Relaxed structures: Mg2STe

One point defect at a time was put into Mg2STe: Te vacancy (site 1 of 2); Mg interstitial; Te interstitial. The perfect cell has 32 atoms. Its lattice was held, and the atoms relaxed.

A neutral Te vacancy (site 1 of 2) in Mg2STe (P3m1), 32-atom cell, relaxed in PBEsol:
{"group": "P3m1", "cell": {"a": 8.586, "c": 13.797}, "sites": [["Mg", "1a", 0, 0, 0.5083], ["Mg", "1a", 0, 0, 0.8889], ["Mg", "1c", "2/3", "1/3", 0.2764], ["Mg", "1c", "2/3", "1/3", 0.7134], ["Mg", "3d", 0.1331, 0.2661, 0.2816], ["Mg", "3d", 0.1747, 0.3494, 0.7156], ["Mg", "3d", 0.5002, 0.0004, 0.4933], ["Mg", "3d", 0.5049, 0.0098, 0.0108], ["S", "1a", 0, 0, 0.6929], ["S", "1c", "2/3", "1/3", 0.4556], ["S", "3d", 0.1634, 0.3267, 0.4612], ["S", "3d", 0.5012, 0.0024, 0.6719], ["Te", "1c", "2/3", "1/3", 0.9196], ["Te", "3d", 0.015, 0.5075, 0.2132], ["Te", "3d", 0.177, 0.354, 0.9207]]}

A neutral Mg interstitial in Mg2STe (P3m1), 32-atom cell, spin-polarized, relaxed in PBEsol:
{"group": "P3m1", "cell": {"a": 8.586, "c": 13.797}, "sites": [["Mg", "1a", 0, 0, 0.826], ["Mg", "1b", "1/3", "2/3", 0.2738], ["Mg", "1b", "1/3", "2/3", 0.7113], ["Mg", "1c", "2/3", "1/3", 0.0246], ["Mg", "1c", "2/3", "1/3", 0.4913], ["Mg", "3d", 0.1669, 0.3339, 0.9958], ["Mg", "3d", 0.1701, 0.3402, 0.4977], ["Mg", "3d", 0.3219, 0.1609, 0.2863], ["Mg", "3d", 0.3336, 0.1668, 0.7004], ["S", "1b", "1/3", "2/3", 0.4489], ["S", "1c", "2/3", "1/3", 0.6694], ["S", "3d", 0.1711, 0.3422, 0.6732], ["S", "3d", 0.3281, 0.1641, 0.4624], ["Te", "1b", "1/3", "2/3", 0.9165], ["Te", "1c", "2/3", "1/3", 0.2242], ["Te", "3d", 0.1651, 0.3302, 0.197], ["Te", "3d", 0.3498, 0.1749, 0.9171]]}

A neutral Te interstitial in Mg2STe (P3m1), 32-atom cell, relaxed in PBEsol:
33
Lattice="-4.2931 7.4358 0 -4.2931 -7.4358 0 0 0 13.7966" pbc="T T T"
Mg -1.848 -1.286 0.09
Mg -4.192 2.774 0.09
Mg -3.997 -4.778 0.233
Te -6.627 -1.339 2.537
Te -2.181 -1.289 2.854
Te -4.36 2.486 2.854
Te -4.336 -4.974 3.051
Mg -4.468 -2.371 3.767
Mg -6.442 1.047 3.767
Mg -2.262 1.181 3.939
Mg -4.331 4.944 3.971
S -4.468 -2.424 6.152
S -6.487 1.073 6.152
Mg -4.301 -4.953 6.412
S -2.264 1.18 6.417
S -4.355 4.93 6.377
Mg -2.297 -1.418 6.803
Mg -4.53 2.45 6.803
Mg -6.499 -1.265 6.953
S -3.706 -4.61 8.705
Mg -2.537 1.022 9.059
S -2.281 -1.377 9.212
S -4.487 2.444 9.212
S -6.488 -1.259 9.369
Mg -4.38 4.916 9.692
Mg -4.376 -2.577 9.924
Mg -6.574 1.229 9.924
Te -5.14 -5.438 10.87
Te -4.098 5.078 12.496
Te -4.028 -2.359 12.754
Te -6.211 1.422 12.754
Te -1.98 1.344 13.407
Mg -6.252 -1.122 13.603
